Relaxed structures: HfZr2S6

In a sheet of HfZr2S6, one Hf atom in 4 was replaced by Sb, Ta or Bi. All runs used one cell of 36 atoms, in which the atoms and the in-plane lattice relaxed.

A sheet of HfZr2S6, relaxed in r2SCAN (VASP):
36
Lattice="12.7253 0 0 -6.3627 11.0205 0 0 0 15.9143" pbc="T T F"
S 2.099 0 6.523
S 8.462 0 6.523
S -1.05 1.818 6.523
S 5.313 1.818 6.523
S 2.132 3.692 6.523
S 8.494 3.692 6.523
S -1.082 5.51 6.523
S 5.281 5.51 6.523
S -4.231 7.328 6.523
S 2.132 7.328 6.523
S -1.05 9.202 6.523
S 5.313 9.202 6.523
Hf 0 0 7.957
Hf 6.363 0 7.957
Zr 3.181 1.837 7.957
Zr 9.544 1.837 7.957
Zr 0 3.673 7.957
Zr 6.363 3.673 7.957
Hf -3.181 5.51 7.957
Hf 3.181 5.51 7.957
Zr 0 7.347 7.957
Zr 6.363 7.347 7.957
Zr -3.181 9.184 7.957
Zr 3.181 9.184 7.957
S 4.263 0 9.391
S 10.626 0 9.391
S 1.05 1.818 9.391
S 7.412 1.818 9.391
S -2.132 3.692 9.391
S 4.231 3.692 9.391
S 1.082 5.51 9.391
S 7.445 5.51 9.391
S -2.132 7.328 9.391
S 4.231 7.328 9.391
S -5.313 9.202 9.391
S 1.05 9.202 9.391

A sheet of HfZr2S6, relaxed in PBEsol (Quantum ESPRESSO):
36
Lattice="12.5434 0 0 -6.2717 10.8629 0 0 0 15.9143" pbc="T T F"
S 2.074 0 6.51
S 8.346 0 6.51
S -1.037 1.796 6.51
S 5.235 1.796 6.51
S 2.099 3.635 6.51
S 8.371 3.635 6.51
S -1.062 5.431 6.51
S 5.21 5.431 6.51
S -4.173 7.227 6.51
S 2.099 7.227 6.51
S -1.037 9.067 6.51
S 5.235 9.067 6.51
Hf 0 0 7.957
Hf 6.272 0 7.957
Zr 3.136 1.81 7.957
Zr 9.408 1.81 7.957
Zr 0 3.621 7.957
Zr 6.272 3.621 7.957
Hf -3.136 5.431 7.957
Hf 3.136 5.431 7.957
Zr 0 7.242 7.957
Zr 6.272 7.242 7.957
Zr -3.136 9.052 7.957
Zr 3.136 9.052 7.957
S 4.198 0 9.404
S 10.47 0 9.404
S 1.037 1.796 9.404
S 7.309 1.796 9.404
S -2.099 3.635 9.404
S 4.173 3.635 9.404
S 1.062 5.431 9.404
S 7.334 5.431 9.404
S -2.099 7.227 9.404
S 4.173 7.227 9.404
S -5.235 9.067 9.404
S 1.037 9.067 9.404

Sb substituting for Hf in a sheet of HfZr2S6, 1 in 4, spin-polarized, relaxed in r2SCAN (VASP):
36
Lattice="12.7688 0 0 -6.3844 11.0581 0 0 0 15.9143" pbc="T T F"
S 2.151 0 6.517
S 8.485 0 6.528
S 5.342 1.825 6.522
S -1.076 1.863 6.517
S 2.142 3.71 6.528
S 8.517 3.714 6.522
S -1.09 5.539 6.522
S 5.294 5.519 6.522
S -4.242 7.348 6.528
S 2.133 7.344 6.522
S -1.042 9.233 6.522
S 5.309 9.195 6.517
Sb 0 0 7.957
Hf 6.384 0 7.957
Zr 3.216 1.857 7.957
Zr 9.553 1.857 7.957
Zr 0 3.714 7.957
Zr 6.384 3.686 7.957
Hf -3.192 5.529 7.957
Hf 3.192 5.529 7.957
Zr 6.384 7.345 7.957
Zr 0 7.372 7.957
Zr -3.168 9.201 7.957
Zr 3.168 9.201 7.957
S 4.284 0 9.386
S 10.618 0 9.398
S 7.427 1.825 9.392
S 1.076 1.863 9.398
S -2.142 3.71 9.386
S 4.252 3.714 9.392
S 1.09 5.539 9.392
S 7.475 5.519 9.392
S -2.133 7.344 9.392
S 4.242 7.348 9.386
S -5.309 9.195 9.398
S 1.042 9.233 9.392

Sb substituting for Hf in a sheet of HfZr2S6, 1 in 4, spin-polarized, relaxed in PBEsol (Quantum ESPRESSO):
36
Lattice="12.595 0 0 -6.2975 10.9076 0 0 0 15.9143" pbc="T T F"
S 2.138 0 6.506
S 8.372 0 6.516
S 5.269 1.806 6.509
S -1.069 1.852 6.506
S 2.111 3.657 6.516
S 8.397 3.66 6.509
S 5.227 5.442 6.509
S -1.07 5.466 6.509
S 2.099 7.248 6.509
S -4.186 7.25 6.516
S -1.029 9.102 6.509
S 5.228 9.056 6.506
Sb 0 0 7.957
Hf 6.297 0 7.957
Zr 3.176 1.834 7.957
Zr 9.419 1.834 7.957
Zr 6.297 3.636 7.957
Zr 0 3.667 7.957
Hf -3.149 5.454 7.957
Hf 3.149 5.454 7.957
Zr 6.297 7.24 7.957
Zr 0 7.272 7.957
Zr -3.122 9.074 7.957
Zr 3.122 9.074 7.957
S 4.223 0 9.399
S 10.457 0 9.408
S 7.326 1.806 9.405
S 1.069 1.852 9.408
S -2.111 3.657 9.399
S 4.198 3.66 9.405
S 7.368 5.442 9.405
S 1.07 5.466 9.405
S -2.099 7.248 9.405
S 4.186 7.25 9.399
S -5.228 9.056 9.408
S 1.029 9.102 9.405

Ta substituting for Hf in a sheet of HfZr2S6, 1 in 4, spin-polarized, relaxed in r2SCAN (VASP):
36
Lattice="12.6372 0 0 -6.3186 10.9441 0 0 0 15.9143" pbc="T T F"
S 2.011 0 6.52
S 8.412 0 6.506
S -1.006 1.742 6.52
S 5.265 1.803 6.509
S 2.113 3.659 6.506
S 8.443 3.658 6.509
S -1.071 5.461 6.509
S 5.248 5.483 6.509
S -4.206 7.285 6.506
S 2.124 7.287 6.509
S -1.054 9.141 6.509
S 5.313 9.203 6.52
Ta 0 0 7.957
Hf 6.319 0 7.957
Zr 3.159 1.824 7.957
Zr 9.478 1.824 7.957
Zr 0 3.648 7.957
Zr 6.319 3.648 7.957
Hf -3.159 5.472 7.957
Hf 3.159 5.472 7.957
Zr 0 7.296 7.957
Zr 6.319 7.296 7.957
Zr -3.159 9.12 7.957
Zr 3.159 9.12 7.957
S 4.226 0 9.408
S 10.626 0 9.394
S 1.006 1.742 9.394
S 7.373 1.803 9.405
S -2.113 3.659 9.408
S 4.194 3.658 9.405
S 1.071 5.461 9.405
S 7.389 5.483 9.405
S -2.124 7.287 9.405
S 4.206 7.285 9.408
S 1.054 9.141 9.405
S -5.313 9.203 9.394

Ta substituting for Hf in a sheet of HfZr2S6, 1 in 4, spin-polarized, relaxed in PBEsol (Quantum ESPRESSO):
36
Lattice="12.4433 0 0 -6.2217 10.7762 0 0 0 15.9143" pbc="T T F"
S 1.982 0 6.508
S 8.287 0 6.491
S -0.991 1.716 6.508
S 5.181 1.78 6.493
S 2.078 3.599 6.491
S 8.311 3.597 6.493
S -1.049 5.377 6.493
S 5.173 5.399 6.493
S -4.144 7.177 6.491
S 2.089 7.179 6.493
S -1.04 8.996 6.493
S 5.231 9.06 6.508
Ta 0 0 7.957
Hf 6.222 0 7.957
Zr 3.111 1.796 7.957
Zr 9.332 1.796 7.957
Zr 0 3.592 7.957
Zr 6.222 3.592 7.957
Hf -3.111 5.388 7.957
Hf 3.111 5.388 7.957
Zr 0 7.184 7.957
Zr 6.222 7.184 7.957
Zr -3.111 8.98 7.957
Zr 3.111 8.98 7.957
S 4.156 0 9.424
S 10.462 0 9.406
S 0.991 1.716 9.406
S 7.262 1.78 9.421
S -2.078 3.599 9.424
S 4.133 3.597 9.421
S 1.049 5.377 9.421
S 7.27 5.399 9.421
S -2.089 7.179 9.421
S 4.144 7.177 9.424
S 1.04 8.996 9.421
S -5.231 9.06 9.406

Bi substituting for Hf in a sheet of HfZr2S6, 1 in 4, relaxed in r2SCAN (VASP):
36
Lattice="12.8077 0 0 -6.4038 11.0918 0 0 0 15.9143" pbc="T T F"
S 2.323 0 6.47
S 8.507 0 6.519
S 5.379 1.834 6.524
S -1.161 2.012 6.47
S 2.15 3.725 6.519
S 8.53 3.742 6.524
S 5.302 5.516 6.524
S -1.102 5.575 6.524
S -4.253 7.367 6.519
S 2.126 7.35 6.524
S 5.242 9.08 6.47
S -1.025 9.258 6.524
Bi 0 0 7.957
Hf 6.404 0 7.957
Zr 3.217 1.857 7.957
Zr 9.591 1.857 7.957
Zr 0 3.714 7.957
Zr 6.404 3.697 7.957
Hf -3.202 5.546 7.957
Hf 3.202 5.546 7.957
Zr 0 7.395 7.957
Zr 6.404 7.378 7.957
Zr -3.187 9.235 7.957
Zr 3.187 9.235 7.957
S 4.301 0 9.395
S 10.485 0 9.445
S 7.428 1.834 9.39
S 1.161 2.012 9.445
S -2.15 3.725 9.395
S 4.278 3.742 9.39
S 7.505 5.516 9.39
S 1.102 5.575 9.39
S -2.126 7.35 9.39
S 4.253 7.367 9.395
S -5.242 9.08 9.445
S 1.025 9.258 9.39

Bi substituting for Hf in a sheet of HfZr2S6, 1 in 4, relaxed in PBEsol (Quantum ESPRESSO):
36
Lattice="12.6244 0 0 -6.3122 10.9331 0 0 0 15.9143" pbc="T T F"
S 2.303 0 6.457
S 8.39 0 6.507
S 5.302 1.811 6.511
S -1.152 1.995 6.457
S 2.117 3.667 6.507
S 8.405 3.687 6.511
S 5.229 5.436 6.511
S -1.083 5.497 6.511
S 2.093 7.246 6.511
S -4.195 7.266 6.507
S 5.161 8.938 6.457
S -1.01 9.122 6.511
Bi 0 0 7.957
Hf 6.312 0 7.957
Zr 3.174 1.833 7.957
Zr 9.45 1.833 7.957
Zr 6.312 3.644 7.957
Zr 0 3.665 7.957
Hf -3.156 5.467 7.957
Hf 3.156 5.467 7.957
Zr 0 7.289 7.957
Zr 6.312 7.268 7.957
Zr -3.138 9.101 7.957
Zr 3.138 9.101 7.957
S 4.235 0 9.407
S 7.322 1.811 9.404
S -2.117 3.667 9.407
S 4.219 3.687 9.404
S 7.395 5.436 9.404
S 1.083 5.497 9.404
S -2.093 7.246 9.404
S 4.195 7.266 9.407
S 1.01 9.122 9.404
S 10.321 0 9.457
S 1.152 1.995 9.457
S -5.161 8.938 9.457
